Relaxed structures: BaPtH2

In BaPtH2, every Ba atom was replaced by Ca or Sr. Each began in the structure of BaPtH2, and the atoms and the lattice relaxed within its symmetry.

BaPtH2 (R-3m), relaxed in PBEsol (Quantum ESPRESSO) (doubtful: it relaxed to a cell whose proportions differ from the given one's by over 8%):
{"group": "R-3m", "cell": {"a": 4.694, "c": 11.362}, "sites": [["Ba", "3a", 0, 0, 0], ["H", "6c", 0, 0, 0.3544], ["Pt", "3b", 0, 0, 0.5]]}

BaPtH2 (R-3m), relaxed in r2SCAN (VASP):
{"group": "R-3m", "cell": {"a": 4.704, "c": 11.972}, "sites": [["Ba", "3a", 0, 0, 0], ["H", "6c", 0, 0, 0.3623], ["Pt", "3b", 0, 0, 0.5]]}

BaPtH2 (R-3m), relaxed in SCAN+rVV10 (VASP):
{"group": "R-3m", "cell": {"a": 4.705, "c": 11.563}, "sites": [["Ba", "3a", 0, 0, 0], ["H", "6c", 0, 0, 0.3591], ["Pt", "3b", 0, 0, 0.5]]}

CaPtH2 (R-3m), unstable to distortion according to a learned potential, relaxed in PBEsol (Quantum ESPRESSO) (doubtful: two programs disagree under PBEsol):
{"group": "R-3m", "cell": {"a": 3.966, "c": 12.134}, "sites": [["Ca", "3a", 0, 0, 0], ["H", "6c", 0, 0, 0.3648], ["Pt", "3b", 0, 0, 0.5]]}

CaPtH2 (R-3m), unstable to distortion according to a learned potential, relaxed in r2SCAN (VASP) (doubtful: two programs disagree under PBEsol):
{"group": "R-3m", "cell": {"a": 4.026, "c": 12.283}, "sites": [["Ca", "3a", 0, 0, 0], ["H", "6c", 0, 0, 0.3668], ["Pt", "3b", 0, 0, 0.5]]}

CaPtH2 (R-3m), unstable to distortion according to a learned potential, relaxed in SCAN+rVV10 (VASP):
{"group": "R-3m", "cell": {"a": 4.035, "c": 11.956}, "sites": [["Ca", "3a", 0, 0, 0], ["H", "6c", 0, 0, 0.3648], ["Pt", "3b", 0, 0, 0.5]]}

SrPtH2 (R-3m), relaxed in PBEsol (Quantum ESPRESSO) (doubtful: two programs disagree under PBEsol):
{"group": "R-3m", "cell": {"a": 4.311, "c": 11.941}, "sites": [["H", "6c", 0, 0, 0.3621], ["Pt", "3b", 0, 0, 0.5], ["Sr", "3a", 0, 0, 0]]}

SrPtH2 (R-3m), relaxed in r2SCAN (VASP) (doubtful: two programs disagree under PBEsol):
{"group": "R-3m", "cell": {"a": 4.353, "c": 12.261}, "sites": [["H", "6c", 0, 0, 0.3661], ["Pt", "3b", 0, 0, 0.5], ["Sr", "3a", 0, 0, 0]]}

SrPtH2 (R-3m), relaxed in SCAN+rVV10 (VASP):
{"group": "R-3m", "cell": {"a": 4.353, "c": 11.933}, "sites": [["H", "6c", 0, 0, 0.364], ["Pt", "3b", 0, 0, 0.5], ["Sr", "3a", 0, 0, 0]]}

SrPtH2 (R-3m), held on the lattice of BaPtH2, relaxed in HSE06 (VASP):
{"group": "R-3m", "cell": {"a": 4.684, "c": 12.246}, "sites": [["H", "6c", 0, 0, 0.3651], ["Pt", "3b", 0, 0, 0.5], ["Sr", "3a", 0, 0, 0]]}

SrPtH2 (R-3m), held on the lattice of BaPtH2, relaxed in PBEsol (Quantum ESPRESSO):
{"group": "R-3m", "cell": {"a": 4.694, "c": 11.366}, "sites": [["H", "6c", 0, 0, 0.3542], ["Pt", "3b", 0, 0, 0.5], ["Sr", "3a", 0, 0, 0]]}

SrPtH2 (R-3m), held on the lattice of BaPtH2, relaxed in r2SCAN (VASP):
{"group": "R-3m", "cell": {"a": 4.705, "c": 11.971}, "sites": [["H", "6c", 0, 0, 0.362], ["Pt", "3b", 0, 0, 0.5], ["Sr", "3a", 0, 0, 0]]}

SrPtH2 (R-3m), held on the lattice of BaPtH2, relaxed in SCAN+rVV10 (VASP):
{"group": "R-3m", "cell": {"a": 4.705, "c": 11.571}, "sites": [["H", "6c", 0, 0, 0.3589], ["Pt", "3b", 0, 0, 0.5], ["Sr", "3a", 0, 0, 0]]}
